Relaxed structures: Cd2OS

Hydrostatic pressure was applied to Cd2OS. The atoms and the lattice relaxed at each pressure.

Cd2OS (P3m1), relaxed in optPBE-vdW (VASP):
{"group": "P3m1", "cell": {"a": 3.915, "c": 6.472}, "sites": [["Cd", "1a", 0, 0, 0.0023], ["Cd", "1b", "1/3", "2/3", 0.4356], ["O", "1a", 0, 0, 0.3455], ["S", "1b", "1/3", "2/3", 0.8329]]}

Cd2OS (P3m1), relaxed in PBEsol+D3(BJ) (Quantum ESPRESSO):
{"group": "P3m1", "cell": {"a": 3.79, "c": 6.265}, "sites": [["Cd", "1a", 0, 0, 0.0032], ["Cd", "1b", "1/3", "2/3", 0.4342], ["O", "1a", 0, 0, 0.3482], ["S", "1b", "1/3", "2/3", 0.8307]]}

Cd2OS (P3m1), relaxed in r2SCAN+D3(BJ)+SOC (our DFT code):
{"group": "P3m1", "cell": {"a": 3.838, "c": 6.332}, "sites": [["Cd", "1a", 0, 0, 0.0034], ["Cd", "1b", "1/3", "2/3", 0.4337], ["O", "1a", 0, 0, 0.3469], ["S", "1b", "1/3", "2/3", 0.8322]]}

Cd2OS (P3m1), relaxed in r2SCANh (our DFT code):
{"group": "P3m1", "cell": {"a": 3.859, "c": 6.322}, "sites": [["Cd", "1a", 0, 0, 0.0018], ["Cd", "1b", "1/3", "2/3", 0.4343], ["O", "1a", 0, 0, 0.3465], ["S", "1b", "1/3", "2/3", 0.8337]]}

Cd2OS (P3m1), relaxed in LDA (CP2K):
{"group": "P3m1", "cell": {"a": 3.807, "c": 6.295}, "sites": [["Cd", "1a", 0, 0, 0.0034], ["Cd", "1b", "1/3", "2/3", 0.4338], ["O", "1a", 0, 0, 0.3474], ["S", "1b", "1/3", "2/3", 0.8318]]}

Cd2OS (P3m1), at 0.5 GPa, relaxed in r2SCAN (our DFT code):
{"group": "P3m1", "cell": {"a": 3.849, "c": 6.345}, "sites": [["Cd", "1a", 0, 0, 0.0032], ["Cd", "1b", "1/3", "2/3", 0.4338], ["O", "1a", 0, 0, 0.3467], ["S", "1b", "1/3", "2/3", 0.8326]]}

Cd2OS (P3m1), at 0.5 GPa, relaxed in PBEsol (our DFT code):
{"group": "P3m1", "cell": {"a": 3.825, "c": 6.3}, "sites": [["Cd", "1a", 0, 0, 0.0024], ["Cd", "1b", "1/3", "2/3", 0.4344], ["O", "1a", 0, 0, 0.347], ["S", "1b", "1/3", "2/3", 0.8325]]}

Cd2OS (P3m1), at 0.5 GPa, relaxed in optPBE-vdW (VASP):
{"group": "P3m1", "cell": {"a": 3.904, "c": 6.459}, "sites": [["Cd", "1a", 0, 0, 0.0025], ["Cd", "1b", "1/3", "2/3", 0.4355], ["O", "1a", 0, 0, 0.3458], ["S", "1b", "1/3", "2/3", 0.8325]]}

Cd2OS (P3m1), at 0.5 GPa, relaxed in r2SCAN+D3(BJ)+SOC (our DFT code):
{"group": "P3m1", "cell": {"a": 3.829, "c": 6.322}, "sites": [["Cd", "1a", 0, 0, 0.0036], ["Cd", "1b", "1/3", "2/3", 0.4337], ["O", "1a", 0, 0, 0.3471], ["S", "1b", "1/3", "2/3", 0.8319]]}

Cd2OS (P3m1), at 0.5 GPa, relaxed in HSE06 (our DFT code):
{"group": "P3m1", "cell": {"a": 3.862, "c": 6.333}, "sites": [["Cd", "1a", 0, 0, 0.0013], ["Cd", "1b", "1/3", "2/3", 0.4354], ["O", "1a", 0, 0, 0.3455], ["S", "1b", "1/3", "2/3", 0.8342]]}

Cd2OS (P3m1), at 0.5 GPa, relaxed in r2SCANh (our DFT code):
{"group": "P3m1", "cell": {"a": 3.849, "c": 6.312}, "sites": [["Cd", "1a", 0, 0, 0.002], ["Cd", "1b", "1/3", "2/3", 0.4342], ["O", "1a", 0, 0, 0.3467], ["S", "1b", "1/3", "2/3", 0.8334]]}

Cd2OS (P3m1), at 0.5 GPa, relaxed in LDA (CP2K):
{"group": "P3m1", "cell": {"a": 3.798, "c": 6.286}, "sites": [["Cd", "1a", 0, 0, 0.0036], ["Cd", "1b", "1/3", "2/3", 0.4338], ["O", "1a", 0, 0, 0.3476], ["S", "1b", "1/3", "2/3", 0.8314]]}

Cd2OS (P3m1), at 1 GPa, relaxed in r2SCAN (our DFT code):
{"group": "P3m1", "cell": {"a": 3.84, "c": 6.335}, "sites": [["Cd", "1a", 0, 0, 0.0034], ["Cd", "1b", "1/3", "2/3", 0.4337], ["O", "1a", 0, 0, 0.3469], ["S", "1b", "1/3", "2/3", 0.8323]]}

Cd2OS (P3m1), at 1 GPa, relaxed in PBEsol (our DFT code):
{"group": "P3m1", "cell": {"a": 3.816, "c": 6.29}, "sites": [["Cd", "1a", 0, 0, 0.0026], ["Cd", "1b", "1/3", "2/3", 0.4343], ["O", "1a", 0, 0, 0.3472], ["S", "1b", "1/3", "2/3", 0.8321]]}

Cd2OS (P3m1), at 1 GPa, relaxed in optPBE-vdW (VASP):
{"group": "P3m1", "cell": {"a": 3.893, "c": 6.448}, "sites": [["Cd", "1a", 0, 0, 0.0027], ["Cd", "1b", "1/3", "2/3", 0.4355], ["O", "1a", 0, 0, 0.3461], ["S", "1b", "1/3", "2/3", 0.8321]]}

Cd2OS (P3m1), at 1 GPa, relaxed in r2SCAN+D3(BJ)+SOC (our DFT code):
{"group": "P3m1", "cell": {"a": 3.82, "c": 6.313}, "sites": [["Cd", "1a", 0, 0, 0.0038], ["Cd", "1b", "1/3", "2/3", 0.4337], ["O", "1a", 0, 0, 0.3473], ["S", "1b", "1/3", "2/3", 0.8315]]}

Cd2OS (P3m1), at 1 GPa, relaxed in HSE06 (our DFT code):
{"group": "P3m1", "cell": {"a": 3.853, "c": 6.322}, "sites": [["Cd", "1a", 0, 0, 0.0014], ["Cd", "1b", "1/3", "2/3", 0.4353], ["O", "1a", 0, 0, 0.3457], ["S", "1b", "1/3", "2/3", 0.8338]]}

Cd2OS (P3m1), at 1 GPa, relaxed in r2SCANh (our DFT code):
{"group": "P3m1", "cell": {"a": 3.841, "c": 6.301}, "sites": [["Cd", "1a", 0, 0, 0.0021], ["Cd", "1b", "1/3", "2/3", 0.4341], ["O", "1a", 0, 0, 0.347], ["S", "1b", "1/3", "2/3", 0.8331]]}

Cd2OS (P3m1), at 1 GPa, relaxed in LDA (CP2K):
{"group": "P3m1", "cell": {"a": 3.79, "c": 6.276}, "sites": [["Cd", "1a", 0, 0, 0.0037], ["Cd", "1b", "1/3", "2/3", 0.4337], ["O", "1a", 0, 0, 0.3478], ["S", "1b", "1/3", "2/3", 0.8311]]}

Cd2OS (P3m1), at 1.5 GPa, relaxed in r2SCAN (our DFT code):
{"group": "P3m1", "cell": {"a": 3.831, "c": 6.325}, "sites": [["Cd", "1a", 0, 0, 0.0036], ["Cd", "1b", "1/3", "2/3", 0.4337], ["O", "1a", 0, 0, 0.3471], ["S", "1b", "1/3", "2/3", 0.8319]]}

Cd2OS (P3m1), at 1.5 GPa, relaxed in PBEsol (our DFT code):
{"group": "P3m1", "cell": {"a": 3.807, "c": 6.281}, "sites": [["Cd", "1a", 0, 0, 0.0028], ["Cd", "1b", "1/3", "2/3", 0.4343], ["O", "1a", 0, 0, 0.3475], ["S", "1b", "1/3", "2/3", 0.8317]]}

Cd2OS (P3m1), at 1.5 GPa, relaxed in optPBE-vdW (VASP):
{"group": "P3m1", "cell": {"a": 3.883, "c": 6.436}, "sites": [["Cd", "1a", 0, 0, 0.0029], ["Cd", "1b", "1/3", "2/3", 0.4355], ["O", "1a", 0, 0, 0.3463], ["S", "1b", "1/3", "2/3", 0.8317]]}

Cd2OS (P3m1), at 1.5 GPa, relaxed in r2SCAN+D3(BJ)+SOC (our DFT code):
{"group": "P3m1", "cell": {"a": 3.811, "c": 6.304}, "sites": [["Cd", "1a", 0, 0, 0.004], ["Cd", "1b", "1/3", "2/3", 0.4336], ["O", "1a", 0, 0, 0.3475], ["S", "1b", "1/3", "2/3", 0.8312]]}

Cd2OS (P3m1), at 1.5 GPa, relaxed in HSE06 (our DFT code):
{"group": "P3m1", "cell": {"a": 3.844, "c": 6.311}, "sites": [["Cd", "1a", 0, 0, 0.0015], ["Cd", "1b", "1/3", "2/3", 0.4353], ["O", "1a", 0, 0, 0.346], ["S", "1b", "1/3", "2/3", 0.8335]]}

Cd2OS (P3m1), at 1.5 GPa, relaxed in r2SCANh (our DFT code):
{"group": "P3m1", "cell": {"a": 3.832, "c": 6.291}, "sites": [["Cd", "1a", 0, 0, 0.0022], ["Cd", "1b", "1/3", "2/3", 0.4341], ["O", "1a", 0, 0, 0.3472], ["S", "1b", "1/3", "2/3", 0.8328]]}

Cd2OS (P3m1), at 1.5 GPa, relaxed in LDA (CP2K):
{"group": "P3m1", "cell": {"a": 3.781, "c": 6.267}, "sites": [["Cd", "1a", 0, 0, 0.0039], ["Cd", "1b", "1/3", "2/3", 0.4336], ["O", "1a", 0, 0, 0.348], ["S", "1b", "1/3", "2/3", 0.8307]]}

Cd2OS (P3m1), at 2 GPa, relaxed in r2SCAN (our DFT code):
{"group": "P3m1", "cell": {"a": 3.822, "c": 6.316}, "sites": [["Cd", "1a", 0, 0, 0.0038], ["Cd", "1b", "1/3", "2/3", 0.4336], ["O", "1a", 0, 0, 0.3473], ["S", "1b", "1/3", "2/3", 0.8316]]}

Cd2OS (P3m1), at 2 GPa, relaxed in PBEsol (our DFT code):
{"group": "P3m1", "cell": {"a": 3.798, "c": 6.271}, "sites": [["Cd", "1a", 0, 0, 0.003], ["Cd", "1b", "1/3", "2/3", 0.4342], ["O", "1a", 0, 0, 0.3477], ["S", "1b", "1/3", "2/3", 0.8314]]}

Cd2OS (P3m1), at 2 GPa, relaxed in optPBE-vdW (VASP):
{"group": "P3m1", "cell": {"a": 3.873, "c": 6.425}, "sites": [["Cd", "1a", 0, 0, 0.0031], ["Cd", "1b", "1/3", "2/3", 0.4354], ["O", "1a", 0, 0, 0.3465], ["S", "1b", "1/3", "2/3", 0.8313]]}

Cd2OS (P3m1), at 2 GPa, relaxed in PBEsol+D3(BJ) (Quantum ESPRESSO):
{"group": "P3m1", "cell": {"a": 3.757, "c": 6.233}, "sites": [["Cd", "1a", 0, 0, 0.004], ["Cd", "1b", "1/3", "2/3", 0.4341], ["O", "1a", 0, 0, 0.3489], ["S", "1b", "1/3", "2/3", 0.8294]]}

Cd2OS (P3m1), at 2 GPa, relaxed in r2SCAN+D3(BJ)+SOC (our DFT code):
{"group": "P3m1", "cell": {"a": 3.802, "c": 6.295}, "sites": [["Cd", "1a", 0, 0, 0.0041], ["Cd", "1b", "1/3", "2/3", 0.4336], ["O", "1a", 0, 0, 0.3477], ["S", "1b", "1/3", "2/3", 0.8309]]}

Cd2OS (P3m1), at 2 GPa, relaxed in HSE06 (our DFT code):
{"group": "P3m1", "cell": {"a": 3.835, "c": 6.301}, "sites": [["Cd", "1a", 0, 0, 0.0017], ["Cd", "1b", "1/3", "2/3", 0.4352], ["O", "1a", 0, 0, 0.3462], ["S", "1b", "1/3", "2/3", 0.8332]]}

Cd2OS (P3m1), at 2 GPa, relaxed in r2SCANh (our DFT code):
{"group": "P3m1", "cell": {"a": 3.824, "c": 6.281}, "sites": [["Cd", "1a", 0, 0, 0.0024], ["Cd", "1b", "1/3", "2/3", 0.434], ["O", "1a", 0, 0, 0.3474], ["S", "1b", "1/3", "2/3", 0.8325]]}

Cd2OS (P3m1), at 2 GPa, relaxed in LDA (CP2K):
{"group": "P3m1", "cell": {"a": 3.773, "c": 6.259}, "sites": [["Cd", "1a", 0, 0, 0.0041], ["Cd", "1b", "1/3", "2/3", 0.4336], ["O", "1a", 0, 0, 0.3482], ["S", "1b", "1/3", "2/3", 0.8304]]}
